Relaxed structures: Y4Co2InGa3

A uniaxial stress strained Y4Co2InGa3 along [010]. Positive strain is tensile. Indices refer to the conventional cell of the ordered crystal (Cm). The atoms and the rest of the lattice relaxed, so that the only stress is the imposed one.

Y4Co2InGa3 (Cm), relaxed in r2SCAN (VASP) (doubtful):
{"group": "Cm", "cell": {"a": 10.854, "b": 3.987, "c": 10.694, "beta": 114.56}, "sites": [["Co", "2a", 0.2102, 0.5, 0.3226], ["Co", "2a", 0.3086, 0, 0.6822], ["Ga", "2a", 0.027, 0.5, 0.8907], ["Ga", "2a", 0.3223, 0, 0.4409], ["Ga", "2a", 0.4804, 0, 0.1128], ["In", "2a", 0.1625, 0.5, 0.5541], ["Y", "2a", 0.1922, 0, 0.1217], ["Y", "2a", 0.3133, 0.5, 0.8854], ["Y", "2a", 0.4912, 0.5, 0.6684], ["Y", "2a", 0.4924, 0.5, 0.3213]]}

Y4Co2InGa3 (Cm), -1.5% uniaxial strain along [010], relaxed in r2SCAN (VASP):
{"group": "Cm", "cell": {"a": 10.914, "b": 3.93, "c": 10.751, "beta": 114.2}, "sites": [["Co", "2a", 0.2068, 0.5, 0.3204], ["Co", "2a", 0.3114, 0, 0.6852], ["Ga", "2a", 0.0286, 0.5, 0.8911], ["Ga", "2a", 0.3207, 0, 0.4409], ["Ga", "2a", 0.4789, 0, 0.1119], ["In", "2a", 0.1642, 0.5, 0.5542], ["Y", "2a", 0.1926, 0, 0.1224], ["Y", "2a", 0.313, 0.5, 0.8841], ["Y", "2a", 0.4912, 0.5, 0.6676], ["Y", "2a", 0.4927, 0.5, 0.3222]]}

Y4Co2InGa3 (Cm), -1.5% uniaxial strain along [010], relaxed in PBEsol (GPAW):
{"group": "Cm", "cell": {"a": 10.962, "b": 3.7, "c": 10.863, "beta": 112.4}, "sites": [["Co", "2a", 0.1906, 0.5, 0.3116], ["Co", "2a", 0.323, 0, 0.695], ["Ga", "2a", 0.034, 0.5, 0.8935], ["Ga", "2a", 0.3189, 0, 0.4417], ["Ga", "2a", 0.4726, 0, 0.1083], ["In", "2a", 0.169, 0.5, 0.5545], ["Y", "2a", 0.1949, 0, 0.1249], ["Y", "2a", 0.3103, 0.5, 0.8794], ["Y", "2a", 0.4928, 0.5, 0.3243], ["Y", "2a", 0.4939, 0.5, 0.6669]]}

Y4Co2InGa3 (Cm), +1.5% uniaxial strain along [010], relaxed in r2SCAN (VASP):
{"group": "Cm", "cell": {"a": 10.777, "b": 4.05, "c": 10.633, "beta": 114.86}, "sites": [["Co", "2a", 0.2137, 0.5, 0.3245], ["Co", "2a", 0.3059, 0, 0.6795], ["Ga", "2a", 0.0256, 0.5, 0.89], ["Ga", "2a", 0.3228, 0, 0.4408], ["Ga", "2a", 0.482, 0, 0.1141], ["In", "2a", 0.1616, 0.5, 0.5539], ["Y", "2a", 0.1916, 0, 0.121], ["Y", "2a", 0.3139, 0.5, 0.8868], ["Y", "2a", 0.4912, 0.5, 0.3203], ["Y", "2a", 0.4919, 0.5, 0.6691]]}

Y4Co2InGa3 (Cm), +1.5% uniaxial strain along [010], relaxed in PBEsol (GPAW):
{"group": "Cm", "cell": {"a": 10.847, "b": 3.813, "c": 10.763, "beta": 113.18}, "sites": [["Co", "2a", 0.1979, 0.5, 0.3153], ["Co", "2a", 0.3169, 0, 0.6902], ["Ga", "2a", 0.0324, 0.5, 0.892], ["Ga", "2a", 0.321, 0, 0.4424], ["Ga", "2a", 0.4745, 0, 0.1103], ["In", "2a", 0.1657, 0.5, 0.5539], ["Y", "2a", 0.1941, 0, 0.1246], ["Y", "2a", 0.3114, 0.5, 0.8804], ["Y", "2a", 0.4927, 0.5, 0.6672], ["Y", "2a", 0.4933, 0.5, 0.3238]]}

Y4Co2InGa3 (Cm), +3% uniaxial strain along [010], relaxed in r2SCAN (VASP) (doubtful):
{"group": "Cm", "cell": {"a": 10.697, "b": 4.11, "c": 10.576, "beta": 115.07}, "sites": [["Co", "2a", 0.2164, 0.5, 0.326], ["Co", "2a", 0.3035, 0, 0.6773], ["Ga", "2a", 0.024, 0.5, 0.8889], ["Ga", "2a", 0.3229, 0, 0.4408], ["Ga", "2a", 0.4836, 0, 0.1156], ["In", "2a", 0.1611, 0.5, 0.5538], ["Y", "2a", 0.1912, 0, 0.1204], ["Y", "2a", 0.3142, 0.5, 0.8877], ["Y", "2a", 0.4903, 0.5, 0.32], ["Y", "2a", 0.4929, 0.5, 0.6696]]}

Y4Co2InGa3 (Cm), +3% uniaxial strain along [010], relaxed in PBEsol (GPAW):
{"group": "Cm", "cell": {"a": 10.782, "b": 3.869, "c": 10.709, "beta": 113.51}, "sites": [["Co", "2a", 0.2014, 0.5, 0.3171], ["Co", "2a", 0.3141, 0, 0.6877], ["Ga", "2a", 0.0313, 0.5, 0.8915], ["Ga", "2a", 0.3221, 0, 0.4426], ["Ga", "2a", 0.4757, 0, 0.1111], ["In", "2a", 0.1642, 0.5, 0.5536], ["Y", "2a", 0.1936, 0, 0.1242], ["Y", "2a", 0.3119, 0.5, 0.8813], ["Y", "2a", 0.4926, 0.5, 0.6677], ["Y", "2a", 0.4931, 0.5, 0.3232]]}

Y4Co2InGa3 (Cm), +3% uniaxial strain along [010], other dimensions held, relaxed in r2SCAN (VASP):
{"group": "Cm", "cell": {"a": 10.849, "b": 4.11, "c": 10.69, "beta": 114.57}, "sites": [["Co", "2a", 0.2142, 0.5, 0.3244], ["Co", "2a", 0.3063, 0, 0.6793], ["Ga", "2a", 0.0244, 0.5, 0.8889], ["Ga", "2a", 0.3202, 0, 0.4398], ["Ga", "2a", 0.4832, 0, 0.1154], ["In", "2a", 0.1638, 0.5, 0.5544], ["Y", "2a", 0.1909, 0, 0.1214], ["Y", "2a", 0.3148, 0.5, 0.8871], ["Y", "2a", 0.4907, 0.5, 0.3207], ["Y", "2a", 0.4914, 0.5, 0.6685]]}

Y4Co2InGa3 (Cm), +3% uniaxial strain along [010], other dimensions held, relaxed in PBEsol (GPAW):
{"group": "Cm", "cell": {"a": 10.907, "b": 3.869, "c": 10.813, "beta": 112.79}, "sites": [["Co", "2a", 0.1979, 0.5, 0.3154], ["Co", "2a", 0.3173, 0, 0.6899], ["Ga", "2a", 0.0317, 0.5, 0.8912], ["Ga", "2a", 0.3189, 0, 0.4413], ["Ga", "2a", 0.4753, 0, 0.1111], ["In", "2a", 0.1672, 0.5, 0.5547], ["Y", "2a", 0.1936, 0, 0.1251], ["Y", "2a", 0.3123, 0.5, 0.8804], ["Y", "2a", 0.4917, 0.5, 0.6665], ["Y", "2a", 0.4941, 0.5, 0.3243]]}
